Relaxed structures: ZnO

Shear strain was applied to ZnO between [001] and [110]. The strain is the decrease of the right angle between them, in hundredths of a radian. Only the atoms relaxed in the strained cells.

ZnO (F-43m), relaxed in r2SCAN (VASP):
{"group": "F-43m", "cell": {"a": 4.564}, "sites": [["O", "4c", 0.25, 0.25, 0.25], ["Zn", "4a", 0, 0, 0]]}

ZnO (F-43m), relaxed in PBEsol+D3(BJ) (GPAW):
{"group": "F-43m", "cell": {"a": 4.525}, "sites": [["O", "4c", 0.25, 0.25, 0.25], ["Zn", "4a", 0, 0, 0]]}

ZnO (F-43m), relaxed in r2SCAN+D3(BJ) (VASP):
{"group": "F-43m", "cell": {"a": 4.548}, "sites": [["O", "4c", 0.25, 0.25, 0.25], ["Zn", "4a", 0, 0, 0]]}

ZnO (F-43m), +1.12% shear strain between [001] and [110], relaxed in r2SCAN (VASP):
{"group": "Cm", "cell": {"a": 5.56, "b": 3.227, "c": 3.227, "beta": 124.84}, "sites": [["O", "2a", 0.25, 0, 0.7482], ["Zn", "2a", 0.5, 0.5, 0.0018]]}

ZnO (F-43m), +1.12% shear strain between [001] and [110], relaxed in PBEsol (VASP):
{"group": "Cm", "cell": {"a": 5.554, "b": 3.223, "c": 3.223, "beta": 124.84}, "sites": [["O", "2a", 0.25, 0.5, 0.2519], ["Zn", "2a", 0, 0, 0.9981]]}

ZnO (F-43m), +1.12% shear strain between [001] and [110], relaxed in PBEsol+D3(BJ) (GPAW):
{"group": "Cm", "cell": {"a": 5.512, "b": 3.199, "c": 3.199, "beta": 124.84}, "sites": [["O", "2a", 0.25, 0.5, 0.252], ["Zn", "2a", 0, 0, 0.998]]}

ZnO (F-43m), +2.25% shear strain between [001] and [110], relaxed in r2SCAN (VASP):
{"group": "Cm", "cell": {"a": 5.53, "b": 3.227, "c": 3.227, "beta": 124.4}, "sites": [["O", "2a", 0.2501, 0, 0.7461], ["Zn", "2a", 0.4999, 0.5, 0.0039]]}

ZnO (F-43m), +2.25% shear strain between [001] and [110], relaxed in PBEsol (VASP):
{"group": "Cm", "cell": {"a": 5.524, "b": 3.223, "c": 3.224, "beta": 124.4}, "sites": [["O", "2a", 0.25, 0.5, 0.2538], ["Zn", "2a", 0, 0, 0.9962]]}

ZnO (F-43m), +2.25% shear strain between [001] and [110], relaxed in PBEsol+D3(BJ) (GPAW):
{"group": "Cm", "cell": {"a": 5.483, "b": 3.199, "c": 3.2, "beta": 124.4}, "sites": [["O", "2a", 0.25, 0.5, 0.254], ["Zn", "2a", 0, 0, 0.996]]}

ZnO (F-43m), +3.38% shear strain between [001] and [110], relaxed in r2SCAN (VASP):
{"group": "Cm", "cell": {"a": 5.501, "b": 3.227, "c": 3.228, "beta": 123.97}, "sites": [["O", "2a", 0.2502, 0, 0.7443], ["Zn", "2a", 0.4998, 0.5, 0.0057]]}

ZnO (F-43m), +3.38% shear strain between [001] and [110], relaxed in PBEsol (VASP):
{"group": "Cm", "cell": {"a": 5.494, "b": 3.223, "c": 3.224, "beta": 123.97}, "sites": [["O", "2a", 0.2499, 0.5, 0.2557], ["Zn", "2a", 0.0001, 0, 0.9943]]}

ZnO (F-43m), +3.38% shear strain between [001] and [110], relaxed in PBEsol+D3(BJ) (GPAW):
{"group": "Cm", "cell": {"a": 5.453, "b": 3.199, "c": 3.2, "beta": 123.97}, "sites": [["O", "2a", 0.2499, 0.5, 0.2559], ["Zn", "2a", 0.0001, 0, 0.9941]]}

ZnO (F-43m), +3.38% shear strain between [001] and [110], relaxed in r2SCAN+D3(BJ) (VASP):
{"group": "Cm", "cell": {"a": 5.481, "b": 3.216, "c": 3.216, "beta": 123.97}, "sites": [["O", "2a", 0.2499, 0.5, 0.2556], ["Zn", "2a", 0.0001, 0, 0.9944]]}
